Relaxed structures: VTe2

A uniaxial stress strained VTe2 along [0001]. Positive strain is tensile. The atoms and the rest of the lattice relaxed, so that the only stress is the imposed one.

VTe2 (P-3m1), -0.5% uniaxial strain along [0001], spin-polarized, relaxed in rev-vdW-DF2 (VASP) (doubtful):
{"group": "P-3m1", "cell": {"a": 3.621, "c": 6.517}, "sites": [["Te", "2d", "1/3", "2/3", 0.2608], ["V", "1a", 0, 0, 0]]}

VTe2 (P-3m1), +0.5% uniaxial strain along [0001], spin-polarized, relaxed in rev-vdW-DF2 (VASP) (doubtful):
{"group": "P-3m1", "cell": {"a": 3.613, "c": 6.583}, "sites": [["Te", "2d", "1/3", "2/3", 0.2592], ["V", "1a", 0, 0, 0]]}

VTe2 (P-3m1), +1% uniaxial strain along [0001], spin-polarized, relaxed in rev-vdW-DF2 (VASP):
{"group": "P-3m1", "cell": {"a": 3.609, "c": 6.616}, "sites": [["Te", "2d", "1/3", "2/3", 0.2584], ["V", "1a", 0, 0, 0]]}

VTe2 (P-3m1), +1% uniaxial strain along [0001], spin-polarized, relaxed in r2SCAN+rVV10 (VASP):
{"group": "P-3m1", "cell": {"a": 3.699, "c": 6.634}, "sites": [["Te", "2d", "1/3", "2/3", 0.2534], ["V", "1a", 0, 0, 0]]}

VTe2 (P-3m1), +1% uniaxial strain along [0001], other dimensions held, spin-polarized, relaxed in rev-vdW-DF2 (VASP):
{"group": "P-3m1", "cell": {"a": 3.617, "c": 6.616}, "sites": [["Te", "2d", "1/3", "2/3", 0.258], ["V", "1a", 0, 0, 0]]}
